Relaxed structures: La2CuO4

Biaxial strain was applied to La2CuO4 in the (100) plane. Positive strain is tensile. The atoms and the rest of the lattice relaxed, so that the only stress is the imposed one.

La2CuO4 (I4/mmm), relaxed in AM05 (Quantum ESPRESSO):
{"group": "I4/mmm", "cell": {"a": 3.97, "c": 12.55}, "sites": [["Cu", "2a", 0, 0, 0], ["La", "4e", 0, 0, 0.3514], ["O", "4c", 0, 0.5, 0], ["O", "4d", 0, 0.5, 0.25]]}

La2CuO4 (I4/mmm), relaxed in MS1 (VASP):
{"group": "I4/mmm", "cell": {"a": 3.997, "c": 12.621}, "sites": [["Cu", "2a", 0, 0, 0], ["La", "4e", 0, 0, 0.3508], ["O", "4c", 0, 0.5, 0], ["O", "4d", 0, 0.5, 0.25]]}

La2CuO4 (I4/mmm), -0.75% biaxial strain in the (100) plane, relaxed in r2SCAN (our DFT code):
{"group": "Immm", "cell": {"a": 3.961, "b": 4.019, "c": 12.529}, "sites": [["Cu", "2a", 0, 0, 0], ["La", "4i", 0, 0, 0.3518], ["O", "2b", 0, 0.5, 0.5], ["O", "2d", 0, 0.5, 0], ["O", "4j", 0, 0.5, 0.2513]]}

La2CuO4 (I4/mmm), -0.75% biaxial strain in the (100) plane, relaxed in PBEsol (our DFT code):
{"group": "Immm", "cell": {"a": 3.93, "b": 3.987, "c": 12.416}, "sites": [["Cu", "2a", 0, 0, 0], ["La", "4i", 0, 0, 0.352], ["O", "2b", 0, 0.5, 0.5], ["O", "2d", 0, 0.5, 0], ["O", "4j", 0, 0.5, 0.2513]]}

La2CuO4 (I4/mmm), -0.75% biaxial strain in the (100) plane, relaxed in r2SCAN+SOC (our DFT code):
{"group": "Immm", "cell": {"a": 3.961, "b": 4.018, "c": 12.53}, "sites": [["Cu", "2a", 0, 0, 0], ["La", "4i", 0, 0, 0.3516], ["O", "2b", 0, 0.5, 0.5], ["O", "2d", 0, 0.5, 0], ["O", "4j", 0, 0.5, 0.2513]]}

La2CuO4 (I4/mmm), -0.75% biaxial strain in the (100) plane, relaxed in HISS (our DFT code):
{"group": "Immm", "cell": {"a": 3.953, "b": 4.01, "c": 12.453}, "sites": [["Cu", "2a", 0, 0, 0], ["La", "4i", 0, 0, 0.3517], ["O", "2b", 0, 0.5, 0.5], ["O", "2d", 0, 0.5, 0], ["O", "4j", 0, 0.5, 0.2512]]}

La2CuO4 (I4/mmm), -0.75% biaxial strain in the (100) plane, relaxed in HSE06 (our DFT code):
{"group": "Immm", "cell": {"a": 3.962, "b": 4.018, "c": 12.473}, "sites": [["Cu", "2a", 0, 0, 0], ["La", "4i", 0, 0, 0.3514], ["O", "2b", 0, 0.5, 0.5], ["O", "2d", 0, 0.5, 0], ["O", "4j", 0, 0.5, 0.2512]]}

La2CuO4 (I4/mmm), -0.75% biaxial strain in the (100) plane, relaxed in LDA (CP2K):
{"group": "Immm", "cell": {"a": 3.915, "b": 3.972, "c": 12.366}, "sites": [["Cu", "2a", 0, 0, 0], ["La", "4i", 0, 0, 0.3524], ["O", "2b", 0, 0.5, 0.5], ["O", "2d", 0, 0.5, 0], ["O", "4j", 0, 0.5, 0.2514]]}

La2CuO4 (I4/mmm), -1.5% biaxial strain in the (100) plane, relaxed in r2SCAN (our DFT code):
{"group": "Immm", "cell": {"a": 3.931, "b": 4.047, "c": 12.434}, "sites": [["Cu", "2a", 0, 0, 0], ["La", "4i", 0, 0, 0.3519], ["O", "2b", 0, 0.5, 0.5], ["O", "2d", 0, 0.5, 0], ["O", "4j", 0, 0.5, 0.2526]]}

La2CuO4 (I4/mmm), -1.5% biaxial strain in the (100) plane, relaxed in PBEsol (our DFT code):
{"group": "Immm", "cell": {"a": 3.9, "b": 4.015, "c": 12.322}, "sites": [["Cu", "2a", 0, 0, 0], ["La", "4i", 0, 0, 0.3521], ["O", "2b", 0, 0.5, 0.5], ["O", "2d", 0, 0.5, 0], ["O", "4j", 0, 0.5, 0.2527]]}

La2CuO4 (I4/mmm), -1.5% biaxial strain in the (100) plane, relaxed in HISS (our DFT code):
{"group": "Immm", "cell": {"a": 3.923, "b": 4.037, "c": 12.359}, "sites": [["Cu", "2a", 0, 0, 0], ["La", "4i", 0, 0, 0.3519], ["O", "2b", 0, 0.5, 0.5], ["O", "2d", 0, 0.5, 0], ["O", "4j", 0, 0.5, 0.2525]]}

La2CuO4 (I4/mmm), -1.5% biaxial strain in the (100) plane, relaxed in HSE06 (our DFT code):
{"group": "Immm", "cell": {"a": 3.932, "b": 4.045, "c": 12.378}, "sites": [["Cu", "2a", 0, 0, 0], ["La", "4i", 0, 0, 0.3516], ["O", "2b", 0, 0.5, 0.5], ["O", "2d", 0, 0.5, 0], ["O", "4j", 0, 0.5, 0.2525]]}

La2CuO4 (I4/mmm), -1.5% biaxial strain in the (100) plane, relaxed in LDA (CP2K):
{"group": "Immm", "cell": {"a": 3.886, "b": 4.0, "c": 12.272}, "sites": [["Cu", "2a", 0, 0, 0], ["La", "4i", 0, 0, 0.3526], ["O", "2b", 0, 0.5, 0.5], ["O", "2d", 0, 0.5, 0], ["O", "4j", 0, 0.5, 0.2528]]}

La2CuO4 (I4/mmm), -2.25% biaxial strain in the (100) plane, relaxed in r2SCAN (our DFT code):
{"group": "Immm", "cell": {"a": 3.901, "b": 4.076, "c": 12.34}, "sites": [["Cu", "2a", 0, 0, 0], ["La", "4i", 0, 0, 0.3521], ["O", "2b", 0, 0.5, 0.5], ["O", "2d", 0, 0.5, 0], ["O", "4j", 0, 0.5, 0.254]]}

La2CuO4 (I4/mmm), -2.25% biaxial strain in the (100) plane, relaxed in PBEsol (our DFT code):
{"group": "Immm", "cell": {"a": 3.87, "b": 4.044, "c": 12.228}, "sites": [["Cu", "2a", 0, 0, 0], ["La", "4i", 0, 0, 0.3523], ["O", "2b", 0, 0.5, 0.5], ["O", "2d", 0, 0.5, 0], ["O", "4j", 0, 0.5, 0.2541]]}

La2CuO4 (I4/mmm), -2.25% biaxial strain in the (100) plane, relaxed in AM05 (Quantum ESPRESSO):
{"group": "Immm", "cell": {"a": 3.881, "b": 4.054, "c": 12.268}, "sites": [["Cu", "2a", 0, 0, 0], ["La", "4i", 0, 0, 0.352], ["O", "2b", 0, 0.5, 0.5], ["O", "2d", 0, 0.5, 0], ["O", "4j", 0, 0.5, 0.254]]}

La2CuO4 (I4/mmm), -2.25% biaxial strain in the (100) plane, relaxed in MS1 (VASP):
{"group": "Immm", "cell": {"a": 3.907, "b": 4.079, "c": 12.338}, "sites": [["Cu", "2a", 0, 0, 0], ["La", "4i", 0, 0, 0.3513], ["O", "2b", 0, 0.5, 0.5], ["O", "2d", 0, 0.5, 0], ["O", "4j", 0, 0.5, 0.2536]]}

La2CuO4 (I4/mmm), -2.25% biaxial strain in the (100) plane, relaxed in HISS (our DFT code):
{"group": "Immm", "cell": {"a": 3.894, "b": 4.065, "c": 12.265}, "sites": [["Cu", "2a", 0, 0, 0], ["La", "4i", 0, 0, 0.352], ["O", "2b", 0, 0.5, 0.5], ["O", "2d", 0, 0.5, 0], ["O", "4j", 0, 0.5, 0.2539]]}

La2CuO4 (I4/mmm), -2.25% biaxial strain in the (100) plane, relaxed in HSE06 (our DFT code):
{"group": "Immm", "cell": {"a": 3.902, "b": 4.074, "c": 12.284}, "sites": [["Cu", "2a", 0, 0, 0], ["La", "4i", 0, 0, 0.3517], ["O", "2b", 0, 0.5, 0.5], ["O", "2d", 0, 0.5, 0], ["O", "4j", 0, 0.5, 0.2538]]}

La2CuO4 (I4/mmm), -2.25% biaxial strain in the (100) plane, relaxed in LDA (CP2K):
{"group": "Immm", "cell": {"a": 3.856, "b": 4.029, "c": 12.179}, "sites": [["Cu", "2a", 0, 0, 0], ["La", "4i", 0, 0, 0.3527], ["O", "2b", 0, 0.5, 0.5], ["O", "2d", 0, 0.5, 0], ["O", "4j", 0, 0.5, 0.2543]]}

La2CuO4 (I4/mmm), -2.25% biaxial strain in the (100) plane, other dimensions held, relaxed in r2SCAN (our DFT code):
{"group": "Immm", "cell": {"a": 3.901, "b": 3.991, "c": 12.34}, "sites": [["Cu", "2a", 0, 0, 0], ["La", "4i", 0, 0, 0.3527], ["O", "2b", 0, 0.5, 0.5], ["O", "2d", 0, 0.5, 0], ["O", "4j", 0, 0.5, 0.2523]]}

La2CuO4 (I4/mmm), -2.25% biaxial strain in the (100) plane, other dimensions held, relaxed in PBEsol (our DFT code):
{"group": "Immm", "cell": {"a": 3.87, "b": 3.959, "c": 12.228}, "sites": [["Cu", "2a", 0, 0, 0], ["La", "4i", 0, 0, 0.3529], ["O", "2b", 0, 0.5, 0.5], ["O", "2d", 0, 0.5, 0], ["O", "4j", 0, 0.5, 0.2523]]}

La2CuO4 (I4/mmm), -2.25% biaxial strain in the (100) plane, other dimensions held, relaxed in HISS (our DFT code):
{"group": "Immm", "cell": {"a": 3.894, "b": 3.983, "c": 12.265}, "sites": [["Cu", "2a", 0, 0, 0], ["La", "4i", 0, 0, 0.3526], ["O", "2b", 0, 0.5, 0.5], ["O", "2d", 0, 0.5, 0], ["O", "4j", 0, 0.5, 0.2522]]}

La2CuO4 (I4/mmm), -2.25% biaxial strain in the (100) plane, other dimensions held, relaxed in HSE06 (our DFT code):
{"group": "Immm", "cell": {"a": 3.902, "b": 3.991, "c": 12.284}, "sites": [["Cu", "2a", 0, 0, 0], ["La", "4i", 0, 0, 0.3523], ["O", "2b", 0, 0.5, 0.5], ["O", "2d", 0, 0.5, 0], ["O", "4j", 0, 0.5, 0.2522]]}

La2CuO4 (I4/mmm), -2.25% biaxial strain in the (100) plane, other dimensions held, relaxed in LDA (CP2K):
{"group": "Immm", "cell": {"a": 3.856, "b": 3.945, "c": 12.179}, "sites": [["Cu", "2a", 0, 0, 0], ["La", "4i", 0, 0, 0.3533], ["O", "2b", 0, 0.5, 0.5], ["O", "2d", 0, 0.5, 0], ["O", "4j", 0, 0.5, 0.2523]]}
